Relaxed structures: InAl3PSb3

In InAl3PSb3, every P atom was replaced by N or As. Each began in the structure of InAl3PSb3, and the atoms and the lattice relaxed within its symmetry.

InAl3PSb3 (Pmm2), relaxed in SOGGA11 (VASP):
{"group": "Pmm2", "cell": {"a": 4.31, "b": 4.313, "c": 12.158}, "sites": [["Al", "1a", 0, 0, 0.5321], ["Al", "1a", 0, 0, 0.9829], ["Al", "1d", 0.5, 0.5, 0.7266], ["In", "1d", 0.5, 0.5, 0.2583], ["P", "1c", 0.5, 0, 0.6295], ["Sb", "1b", 0, 0.5, 0.4058], ["Sb", "1b", 0, 0.5, 0.8547], ["Sb", "1c", 0.5, 0, 0.1102]]}

InAl3NSb3 (Pmm2), unstable to distortion according to a learned potential, relaxed in SOGGA11 (VASP):
{"group": "Pmm2", "cell": {"a": 3.978, "b": 4.157, "c": 11.649}, "sites": [["Al", "1a", 0, 0, 0.0335], ["Al", "1a", 0, 0, 0.4138], ["Al", "1d", 0.5, 0.5, 0.3227], ["In", "1d", 0.5, 0.5, 0.7218], ["N", "1b", 0, 0.5, 0.369], ["Sb", "1b", 0, 0.5, 0.8951], ["Sb", "1c", 0.5, 0, 0.1793], ["Sb", "1c", 0.5, 0, 0.5648]]}

InAl3NSb3 (Pmm2), unstable to distortion according to a learned potential, relaxed in r2SCAN (VASP):
{"group": "Pmm2", "cell": {"a": 4.107, "b": 4.108, "c": 11.424}, "sites": [["Al", "1a", 0, 0, 0.0303], ["Al", "1a", 0, 0, 0.4247], ["Al", "1d", 0.5, 0.5, 0.3173], ["In", "1d", 0.5, 0.5, 0.7279], ["N", "1b", 0, 0.5, 0.3705], ["Sb", "1b", 0, 0.5, 0.889], ["Sb", "1c", 0.5, 0, 0.1718], ["Sb", "1c", 0.5, 0, 0.5684]]}

InAl3AsSb3 (Pmm2), relaxed in PBEsol (VASP):
{"group": "Pmm2", "cell": {"a": 4.337, "b": 4.338, "c": 12.253}, "sites": [["Al", "1a", 0, 0, 0.5211], ["Al", "1a", 0, 0, 0.9881], ["Al", "1d", 0.5, 0.5, 0.7357], ["As", "1c", 0.5, 0, 0.6284], ["In", "1d", 0.5, 0.5, 0.2551], ["Sb", "1b", 0, 0.5, 0.3965], ["Sb", "1b", 0, 0.5, 0.8617], ["Sb", "1c", 0.5, 0, 0.1133]]}

InAl3AsSb3 (Pmm2), relaxed in SOGGA11 (VASP):
{"group": "Pmm2", "cell": {"a": 4.347, "b": 4.349, "c": 12.284}, "sites": [["Al", "1a", 0, 0, 0.5249], ["Al", "1a", 0, 0, 0.9855], ["Al", "1d", 0.5, 0.5, 0.7337], ["As", "1c", 0.5, 0, 0.6294], ["In", "1d", 0.5, 0.5, 0.2558], ["Sb", "1b", 0, 0.5, 0.4008], ["Sb", "1b", 0, 0.5, 0.8595], ["Sb", "1c", 0.5, 0, 0.1104]]}

InAl3AsSb3 (Pmm2), held on the lattice of InAl3PSb3, relaxed in PBEsol (VASP):
{"group": "Pmm2", "cell": {"a": 4.3, "b": 4.3, "c": 12.115}, "sites": [["Al", "1a", 0, 0, 0.5215], ["Al", "1a", 0, 0, 0.9879], ["Al", "1d", 0.5, 0.5, 0.7353], ["As", "1c", 0.5, 0, 0.6284], ["In", "1d", 0.5, 0.5, 0.2552], ["Sb", "1b", 0, 0.5, 0.3969], ["Sb", "1b", 0, 0.5, 0.8615], ["Sb", "1c", 0.5, 0, 0.1132]]}

InAl3AsSb3 (Pmm2), held on the lattice of InAl3PSb3, relaxed in SOGGA11 (VASP):
{"group": "Pmm2", "cell": {"a": 4.314, "b": 4.318, "c": 12.132}, "sites": [["Al", "1a", 0, 0, 0.5252], ["Al", "1a", 0, 0, 0.9853], ["Al", "1d", 0.5, 0.5, 0.7334], ["As", "1c", 0.5, 0, 0.6294], ["In", "1d", 0.5, 0.5, 0.2559], ["Sb", "1b", 0, 0.5, 0.4012], ["Sb", "1b", 0, 0.5, 0.8593], ["Sb", "1c", 0.5, 0, 0.1103]]}

InAl3AsSb3 (Pmm2), held on the lattice of InAl3PSb3, relaxed in r2SCAN (VASP):
{"group": "Pmm2", "cell": {"a": 4.306, "b": 4.306, "c": 12.189}, "sites": [["Al", "1a", 0, 0, 0.5216], ["Al", "1a", 0, 0, 0.9877], ["Al", "1d", 0.5, 0.5, 0.7355], ["As", "1c", 0.5, 0, 0.6286], ["In", "1d", 0.5, 0.5, 0.2552], ["Sb", "1b", 0, 0.5, 0.3972], ["Sb", "1b", 0, 0.5, 0.8615], ["Sb", "1c", 0.5, 0, 0.1126]]}
